Relaxed structures: InSb

In InSb, one In atom in 12 (site 1 of 2) was replaced by Li, Ni or W. All runs used one cell of 24 atoms, in which the atoms and the lattice relaxed.

Li substituting for In (site 1 of 2) in InSb (Cmcm), 1 in 12, relaxed in PBEsol:
24
Lattice="6.0018 0 0 0 -6.1506 0 -3.0009 3.0753 -17.3792" pbc="T T T"
Sb 3.001 -2.476 -16.137
Sb 0 0.577 -16.031
In 3.001 0.577 -15.989
In 0 -2.5 -15.874
In 3.001 -3.348 -13.104
Sb 3.001 -0.241 -13.071
Sb 0 -3.317 -12.998
In 0 -0.272 -12.965
In 3.001 0.576 -10.195
In 0 -2.498 -10.08
Sb 3.001 -2.499 -10.037
Sb 0 0.599 -9.932
Sb 3.001 -3.646 -7.352
Sb 0 -0.752 -7.284
In 3.001 -0.561 -7.132
In 0 -3.899 -7.007
Sb 0 -2.635 -4.345
In 3.001 -2.612 -4.345
Li 0 0.414 -4.345
Sb 3.001 0.466 -4.345
In 0 -3.899 -1.682
In 3.001 -0.561 -1.557
Sb 0 -0.752 -1.406
Sb 3.001 -3.646 -1.337

Li substituting for In (site 1 of 2) in InSb (Cmcm), 1 in 12, relaxed in HSE06:
24
Lattice="6.0195 0 0 0 -6.1664 0 -3.0098 3.0832 -17.8102" pbc="T T T"
Sb 3.01 -2.517 -16.528
Sb 0 0.544 -16.464
In 3.01 0.533 -16.319
In 0 -2.551 -16.238
In 3.01 -3.357 -13.419
Sb 3.01 -0.253 -13.379
Sb 0 -3.337 -13.336
In 0 -0.274 -13.296
In 3.01 0.532 -10.477
In 0 -2.55 -10.396
Sb 3.01 -2.539 -10.251
Sb 0 0.566 -10.187
Sb 3.01 -3.592 -7.58
Sb 0 -0.664 -7.559
In 3.01 -0.501 -7.253
In 0 -3.849 -7.138
Sb 0 -2.685 -4.453
In 3.01 -2.682 -4.453
Li 0 0.359 -4.453
Sb 3.01 0.426 -4.453
In 0 -3.849 -1.767
In 3.01 -0.501 -1.652
Sb 3.01 -3.592 -1.325
Sb 0 -0.664 -1.346

Ni substituting for In (site 1 of 2) in InSb (Cmcm), 1 in 12, relaxed in PBEsol (doubtful: the cells may differ in a second way, such as a distortion that only some of them made, so their differences needn't come from the stated change):
24
Lattice="5.9706 -0.0131 -0.0856 0.0138 -6.0385 0.0827 -2.7423 3.2551 -17.8481" pbc="T T T"
Sb 3.172 -2.868 -16.811
In 0.214 -2.72 -16.263
In 3.183 0.084 -16.201
Sb 0.195 0.301 -16.148
In 3.261 -2.996 -13.798
Sb 0.279 -2.797 -13.282
Sb 3.275 0.04 -13.225
In 0.297 0.233 -12.956
Sb 3.104 -2.759 -10.3
In 0.087 -2.422 -10.336
In 3.252 0.248 -10.217
Sb 0.269 0.644 -9.873
Sb 3.317 -3.441 -7.487
Sb 0.784 -1.093 -7.494
In 3.806 -0.42 -7.094
In 0.32 -4.047 -6.887
Ni -0.018 -0.041 -5.361
Sb 2.401 0.255 -4.544
In 2.853 -2.809 -4.3
Sb -0.177 -2.352 -4.315
Sb -0.41 0.464 -2.928
In 2.501 0.155 -1.568
In 5.764 -2.215 -1.374
Sb 2.801 -2.907 -1.171

Ni substituting for In (site 1 of 2) in InSb (Cmcm), 1 in 12, relaxed in HSE06 (doubtful: the cells may differ in a second way, such as a distortion that only some of them made, so their differences needn't come from the stated change):
24
Lattice="6.0028 -0.0134 -0.0926 0.0133 -6.0888 0.0402 -2.7413 3.1518 -18.1847" pbc="T T T"
Sb 3.183 -2.961 -17.126
In 0.203 -2.886 -16.55
In 3.199 -0.006 -16.504
Sb 0.192 0.162 -16.542
In 3.249 -3.131 -14.108
Sb 0.25 -3.013 -13.551
Sb 3.259 -0.064 -13.525
In 0.263 0.037 -13.245
In 0.163 -2.6 -10.579
In 3.25 0.23 -10.523
Sb 3.188 -2.81 -10.408
Sb 0.256 0.503 -10.088
Sb 3.363 -3.583 -7.66
Sb 0.762 -1.113 -7.721
In 3.797 -0.533 -7.205
In 0.35 -4.101 -7.022
Ni 0.074 -0.134 -5.532
Sb 2.466 0.23 -4.599
In 2.903 -2.875 -4.388
Sb -0.148 -2.392 -4.364
Sb -0.351 0.444 -3.146
In 2.516 0.232 -1.602
In 5.773 -2.069 -1.388
Sb 2.794 -2.874 -1.187

W substituting for In (site 1 of 2) in InSb (Cmcm), 1 in 12, relaxed in PBEsol (doubtful: the cells may differ in a second way, such as a distortion that only some of them made, so their differences needn't come from the stated change):
24
Lattice="5.9464 -0.0598 -0.2877 0.0627 -5.9456 0.3032 -2.1327 3.8797 -18.0806" pbc="T T T"
Sb 3.405 3.429 -17.352
In 3.259 0.482 -16.785
In 0.453 3.284 -16.8
Sb 0.301 0.328 -16.387
In 3.647 -2.334 -14.059
Sb 3.486 0.64 -13.833
Sb 0.673 -2.426 -13.548
In 0.545 0.575 -13.012
Sb 3.64 -2.349 -10.956
In 3.565 0.641 -10.751
In 0.679 -2.343 -10.467
Sb 0.621 0.655 -10.026
Sb 3.771 -2.233 -8.087
In 3.691 0.766 -7.617
In 0.825 -2.314 -7.334
Sb 0.75 0.724 -6.365
In 3.904 -2.095 -5.082
Sb 3.631 0.882 -4.611
Sb 0.936 -2.318 -4.323
W 0.959 -5.049 -3.232
Sb 5.283 -0.725 -2.194
In 5.274 -3.582 -1.799
In 2.423 -0.732 -1.811
Sb 2.418 -3.584 -1.272

W substituting for In (site 1 of 2) in InSb (Cmcm), 1 in 12, relaxed in HSE06 (doubtful: the cells may differ in a second way, such as a distortion that only some of them made, so their differences needn't come from the stated change):
24
Lattice="5.9816 -0.0548 -0.2752 0.0573 -5.9804 0.283 -2.1946 3.8237 -18.371" pbc="T T T"
Sb 3.325 3.307 -17.586
In 3.212 0.343 -16.992
In 0.357 3.202 -16.995
Sb 0.219 0.204 -16.877
In 3.591 -2.457 -14.238
Sb 3.479 0.54 -14.065
Sb 0.602 -2.511 -13.782
In 0.521 0.507 -13.232
Sb 3.617 -2.418 -11.045
In 3.565 0.581 -10.934
In 0.636 -2.423 -10.648
Sb 0.604 0.601 -10.246
Sb 3.764 -2.269 -8.217
In 3.792 0.763 -7.691
In 0.815 -2.17 -7.412
Sb 0.778 0.787 -6.418
In 3.889 -2.143 -5.173
Sb 3.668 0.845 -4.68
Sb 0.895 -2.307 -4.398
W 0.943 -5.089 -3.268
Sb 5.346 -0.681 -2.101
In 5.287 -3.553 -1.923
In 2.475 -0.746 -1.932
Sb 2.453 -3.578 -1.385
